Crystal record: Pb2Ni3F10 (C2/m)

The starting structure is that of Ba2Mg3F10 (C2/m), with Mg replaced by Ni, and Ba replaced by Pb.

Method
VASP relaxed the atoms and the lattice in PBE+U, with PBE PAW potentials (F, Ni_pv, Pb_d), a 520 eV cutoff, Gaussian smearing of 0.05 eV, U = 6.2 eV on Ni d and 4×4×3 k-points along the computed cell's own vectors. r2SCAN was run once at that geometry, with no U, from the same starting spins. The spins are collinear and spin–orbit coupling is left out, so no moment has an orbital part. An atom's moment is the part within a sphere round it, so the atoms' moments needn't add up to the cell's. In a test, such moments on V to Ni lay typically 0.2 to 0.4 μB from measured ordered moments. In a test, a search of spin orders like the one below ended with antiparallel spins for three in four known antiferromagnets, and with parallel ones for seven in eight ferromagnets.

Computing times, on virtual CPUs of a shared server
Method | k-points | Work | Runs | Total CPU time
PBE+U (VASP) | 4×4×3 | 1 cell of 30 atoms, relaxed | 7 | 22 h
r2SCAN (VASP) | 4×4×3 | 1 cell of 30 atoms, fixed geometry | 1 | 9.8 h
A total includes any relaxation, mostly from another method's geometry, and further runs for band edges, spin states, other properties or references, whose cells and meshes can differ.

The PBE+U formation energy is against the pure elements, each relaxed by the same method but with no U on Ni. It includes the fitted corrections of Wang et al. (2021) that the Materials Project uses: −0.462 eV for each F and −2.541 eV for each Ni. In a test on known compounds, such values lay typically 0.05 eV per atom from measured enthalpies, and over 0.18 in one case of ten. It doesn't show whether the crystal is stable against other compounds.

Structure
The crystal is monoclinic (C2/m). Its 30-atom cell in POSCAR format:
Pb2Ni3F10
1.0
9.3163 -2.9675 0.0974
9.3163 2.9675 0.0974
-2.8754 0 7.1399
F Ni Pb
20 6 4
Direct
0.1443 0.6252 0.9488
0.3748 0.8557 0.0512
0.8557 0.3748 0.0512
0.6252 0.1443 0.9488
0.1123 0.6005 0.5359
0.3995 0.8877 0.4641
0.8877 0.3995 0.4641
0.6005 0.1123 0.5359
0.9838 0.9838 0.816
0.0162 0.0162 0.184
0.8692 0.8692 0.2585
0.1308 0.1308 0.7415
0.7573 0.7573 0.7044
0.2427 0.2427 0.2956
0.4893 0.4893 0.8145
0.5107 0.5107 0.1855
0.2364 0.7636 0.5
0.7636 0.2364 0.5
0 0.5 0
0.5 0 0
0.927 0.927 0.5402
0.073 0.073 0.4598
0.8198 0.8198 0.9776
0.1802 0.1802 0.0224
0.2557 0.7443 0
0.7443 0.2557 0
0.705 0.705 0.3085
0.295 0.295 0.6915
0.6176 0.6176 0.7022
0.3824 0.3824 0.2978

Spin moments in μB, in the same order of atoms:
PBE+U: 0.00 0.04 0.00 −0.04 0.02 −0.02 −0.02 0.02 0.02 −0.02 0.00 0.00 −0.02 0.02 0.00 0.00 0.00 0.00 0.00 0.00 1.84 −1.84 −1.83 1.83 1.84 −1.84 0.00 0.00 0.00 0.00
r2SCAN: 0.00 0.06 0.00 −0.06 0.03 −0.03 −0.03 0.03 0.03 −0.03 0.00 0.00 −0.04 0.04 0.00 0.00 0.00 0.00 0.00 0.00 1.75 −1.75 −1.74 1.74 1.76 −1.76 0.00 0.00 0.00 0.00

Results
Property | Method and value
Net spin moment of the 30-atom cell | PBE+U gives 0.00 μB, r2SCAN gives 0.00 μB
Formation energy | PBE+U gives −2.454 eV/atom
Volume | PBE+U gives 13.21 Å³ per atom

In PBE+U the state given has antiparallel spins that cancel, and a gap at the computed k-points. Its spins started with sizes of 3 μB on Ni. The crystal was first relaxed from a start with parallel spins, and two other patterns of signs were then tried at that geometry. The lower lay 12 meV per atom of Ni below the first state, so it was relaxed in its turn and is the one given. The first had parallel spins, with a net moment of 12.00 μB for this cell. An order that wasn't tried may lie lower. The relaxation kept the symmetry of the atoms and their starting spins. Any distortions of under 0.02 Å were then averaged out.